Relaxed structures: WMoS2Se2

One point defect at a time was put into WMoS2Se2: S-on-Mo antisite; Mo-on-W antisite. The perfect cell has 24 atoms. Its lattice was held, and the atoms relaxed.

A neutral S-on-Mo antisite in WMoS2Se2 (P3m1), 24-atom cell, spin-polarized, relaxed in PBE+D3(BJ) (VASP):
{"group": "P3m1", "cell": {"a": 6.427, "c": 12.411}, "sites": [["Mo", "3d", 0.0019, 0.5009, 0.2488], ["S", "1a", 0, 0, 0.3163], ["S", "1a", 0, 0, 0.8769], ["S", "1c", "2/3", "1/3", 0.3694], ["S", "3d", 0.0002, 0.5001, 0.8775], ["S", "3d", 0.1764, 0.3527, 0.3809], ["Se", "1a", 0, 0, 0.6146], ["Se", "1c", "2/3", "1/3", 0.1129], ["Se", "3d", 0.1674, 0.3347, 0.1103], ["Se", "3d", 0.5004, 0.0007, 0.6147], ["W", "1c", "2/3", "1/3", 0.7536], ["W", "3d", 0.1668, 0.3337, 0.7533]]}

A neutral Mo-on-W antisite in WMoS2Se2 (P3m1), 24-atom cell, relaxed in PBE+D3(BJ) (VASP):
{"group": "P3m1", "cell": {"a": 6.427, "c": 12.411}, "sites": [["Mo", "1a", 0, 0, 0.2551], ["Mo", "1c", "2/3", "1/3", 0.7545], ["Mo", "3d", 0.5, 0, 0.2551], ["S", "1a", 0, 0, 0.8787], ["S", "1c", "2/3", "1/3", 0.3782], ["S", "3d", 0.0001, 0.5, 0.8787], ["S", "3d", 0.1667, 0.3334, 0.3782], ["Se", "1a", 0, 0, 0.6163], ["Se", "1c", "2/3", "1/3", 0.117], ["Se", "3d", 0.1667, 0.3334, 0.1171], ["Se", "3d", 0.5002, 0.0005, 0.6161], ["W", "3d", 0.1672, 0.3344, 0.7549]]}
